Relaxed structures: W2Mo2Ge3Si5

In W2Mo2Ge3Si5, every Mo atom was replaced by V or Ta. Each began in the structure of W2Mo2Ge3Si5, and the atoms and the lattice relaxed within its symmetry.

W2Mo2Ge3Si5 (Pm), relaxed in SCAN (VASP):
{"group": "Pm", "cell": {"a": 4.581, "b": 4.58, "c": 7.939, "beta": 90.04}, "sites": [["Ge", "1a", 0.4997, 0, 0.1662], ["Ge", "1b", 0.2521, 0.5, 0.5868], ["Ge", "1b", 0.7446, 0.5, 0.4149], ["Mo", "1a", 0.5006, 0, 0.5028], ["Mo", "1b", 0.7474, 0.5, 0.7553], ["Si", "1a", 0.0128, 0, 0.3335], ["Si", "1a", 0.501, 0, 0.8294], ["Si", "1a", 0.9903, 0, 0.6711], ["Si", "1b", 0.2478, 0.5, 0.9214], ["Si", "1b", 0.7571, 0.5, 0.0765], ["W", "1a", 0.0013, 0, 0.9963], ["W", "1b", 0.2453, 0.5, 0.2459]]}

W2Mo2Ge3Si5 (Pm), relaxed in optB88-vdW (CP2K):
{"group": "Pm", "cell": {"a": 4.657, "b": 4.661, "c": 8.082, "beta": 90.03}, "sites": [["Ge", "1a", 0.4986, 0, 0.1655], ["Ge", "1b", 0.2568, 0.5, 0.413], ["Ge", "1b", 0.7487, 0.5, 0.5887], ["Mo", "1a", 0.4996, 0, 0.5039], ["Mo", "1b", 0.2525, 0.5, 0.7565], ["Si", "1a", 0.0136, 0, 0.6722], ["Si", "1a", 0.4997, 0, 0.8273], ["Si", "1a", 0.9839, 0, 0.335], ["Si", "1b", 0.2403, 0.5, 0.074], ["Si", "1b", 0.7516, 0.5, 0.9228], ["W", "1a", 0.9984, 0, 0.9958], ["W", "1b", 0.7564, 0.5, 0.2453]]}

W2V2Ge3Si5 (Pm), relaxed in r2SCAN (VASP):
{"group": "Pm", "cell": {"a": 4.566, "b": 4.548, "c": 7.895, "beta": 90.25}, "sites": [["Ge", "1a", 0.5059, 0, 0.1718], ["Ge", "1b", 0.2528, 0.5, 0.592], ["Ge", "1b", 0.7425, 0.5, 0.419], ["Si", "1a", 0.0096, 0, 0.3403], ["Si", "1a", 0.503, 0, 0.8235], ["Si", "1a", 0.9854, 0, 0.6663], ["Si", "1b", 0.253, 0.5, 0.9178], ["Si", "1b", 0.7534, 0.5, 0.0718], ["V", "1a", 0.4989, 0, 0.5027], ["V", "1b", 0.7502, 0.5, 0.7534], ["W", "1a", 0.0016, 0, 0.9956], ["W", "1b", 0.2439, 0.5, 0.2457]]}

W2V2Ge3Si5 (Pm), relaxed in PBEsol (GPAW):
{"group": "Pm", "cell": {"a": 4.571, "b": 4.537, "c": 7.883, "beta": 90.49}, "sites": [["Ge", "1a", 0.5058, 0, 0.1714], ["Ge", "1b", 0.253, 0.5, 0.5913], ["Ge", "1b", 0.7426, 0.5, 0.419], ["Si", "1a", 0.0091, 0, 0.3402], ["Si", "1a", 0.5027, 0, 0.8239], ["Si", "1a", 0.9859, 0, 0.6664], ["Si", "1b", 0.2531, 0.5, 0.9177], ["Si", "1b", 0.7531, 0.5, 0.0724], ["V", "1a", 0.499, 0, 0.5024], ["V", "1b", 0.7503, 0.5, 0.7532], ["W", "1a", 0.0016, 0, 0.996], ["W", "1b", 0.2439, 0.5, 0.246]]}

W2V2Ge3Si5 (Pm), relaxed in SCAN (VASP):
{"group": "Pm", "cell": {"a": 4.562, "b": 4.528, "c": 7.867, "beta": 90.5}, "sites": [["Ge", "1a", 0.5044, 0, 0.1714], ["Ge", "1b", 0.254, 0.5, 0.5899], ["Ge", "1b", 0.7419, 0.5, 0.4194], ["Si", "1a", 0.0115, 0, 0.3392], ["Si", "1a", 0.5025, 0, 0.8247], ["Si", "1a", 0.9862, 0, 0.6662], ["Si", "1b", 0.2529, 0.5, 0.9177], ["Si", "1b", 0.7537, 0.5, 0.0725], ["V", "1a", 0.4991, 0, 0.5041], ["V", "1b", 0.7486, 0.5, 0.7544], ["W", "1a", 0.0012, 0, 0.9951], ["W", "1b", 0.2441, 0.5, 0.2455]]}

W2V2Ge3Si5 (Pm), relaxed in optB88-vdW (CP2K):
{"group": "Pm", "cell": {"a": 4.635, "b": 4.614, "c": 8.013, "beta": 90.28}, "sites": [["Ge", "1a", 0.5061, 0, 0.1722], ["Ge", "1b", 0.2537, 0.5, 0.5926], ["Ge", "1b", 0.7393, 0.5, 0.4186], ["Si", "1a", 0.0139, 0, 0.3407], ["Si", "1a", 0.5036, 0, 0.8225], ["Si", "1a", 0.9813, 0, 0.6672], ["Si", "1b", 0.2534, 0.5, 0.9195], ["Si", "1b", 0.7562, 0.5, 0.0699], ["V", "1a", 0.4989, 0, 0.5032], ["V", "1b", 0.7505, 0.5, 0.7544], ["W", "1a", 0.0014, 0, 0.9948], ["W", "1b", 0.2416, 0.5, 0.2443]]}

W2Ta2Ge3Si5 (Pm), relaxed in r2SCAN (VASP):
{"group": "Pm", "cell": {"a": 4.662, "b": 4.645, "c": 8.063, "beta": 90.26}, "sites": [["Ge", "1a", 0.5014, 0, 0.1652], ["Ge", "1b", 0.2466, 0.5, 0.5874], ["Ge", "1b", 0.7477, 0.5, 0.4117], ["Si", "1a", 0.0084, 0, 0.3327], ["Si", "1a", 0.4977, 0, 0.831], ["Si", "1a", 0.9942, 0, 0.6709], ["Si", "1b", 0.2514, 0.5, 0.9235], ["Si", "1b", 0.7575, 0.5, 0.0791], ["Ta", "1a", 0.5012, 0, 0.5018], ["Ta", "1b", 0.748, 0.5, 0.7544], ["W", "1a", 0.9984, 0, 0.9974], ["W", "1b", 0.2473, 0.5, 0.2449]]}

W2Ta2Ge3Si5 (Pm), relaxed in PBEsol (GPAW):
{"group": "Pm", "cell": {"a": 4.663, "b": 4.629, "c": 8.044, "beta": 90.51}, "sites": [["Ge", "1a", 0.5014, 0, 0.1652], ["Ge", "1b", 0.247, 0.5, 0.587], ["Ge", "1b", 0.748, 0.5, 0.4121], ["Si", "1a", 0.0077, 0, 0.3329], ["Si", "1a", 0.4974, 0, 0.8312], ["Si", "1a", 0.9947, 0, 0.6705], ["Si", "1b", 0.2517, 0.5, 0.9229], ["Si", "1b", 0.7569, 0.5, 0.0795], ["Ta", "1a", 0.5012, 0, 0.5016], ["Ta", "1b", 0.7483, 0.5, 0.7543], ["W", "1a", 0.9983, 0, 0.9977], ["W", "1b", 0.2473, 0.5, 0.2452]]}

W2Ta2Ge3Si5 (Pm), relaxed in SCAN (VASP):
{"group": "Pm", "cell": {"a": 4.646, "b": 4.624, "c": 8.026, "beta": 90.41}, "sites": [["Ge", "1a", 0.4995, 0, 0.1654], ["Ge", "1b", 0.248, 0.5, 0.5857], ["Ge", "1b", 0.7464, 0.5, 0.413], ["Si", "1a", 0.0091, 0, 0.3318], ["Si", "1a", 0.498, 0, 0.8314], ["Si", "1a", 0.9946, 0, 0.671], ["Si", "1b", 0.2516, 0.5, 0.9229], ["Si", "1b", 0.7576, 0.5, 0.0798], ["Ta", "1a", 0.5016, 0, 0.5021], ["Ta", "1b", 0.7484, 0.5, 0.7552], ["W", "1a", 0.9982, 0, 0.9973], ["W", "1b", 0.2471, 0.5, 0.2444]]}

W2Ta2Ge3Si5 (Pm), relaxed in optB88-vdW (CP2K):
{"group": "Pm", "cell": {"a": 4.726, "b": 4.708, "c": 8.178, "beta": 90.29}, "sites": [["Ge", "1a", 0.501, 0, 0.1654], ["Ge", "1b", 0.2482, 0.5, 0.5872], ["Ge", "1b", 0.745, 0.5, 0.412], ["Si", "1a", 0.0118, 0, 0.3327], ["Si", "1a", 0.4979, 0, 0.8297], ["Si", "1a", 0.9912, 0, 0.6719], ["Si", "1b", 0.2513, 0.5, 0.9242], ["Si", "1b", 0.7601, 0.5, 0.0778], ["Ta", "1a", 0.5016, 0, 0.5028], ["Ta", "1b", 0.7492, 0.5, 0.7563], ["W", "1a", 0.9979, 0, 0.9967], ["W", "1b", 0.2448, 0.5, 0.2433]]}
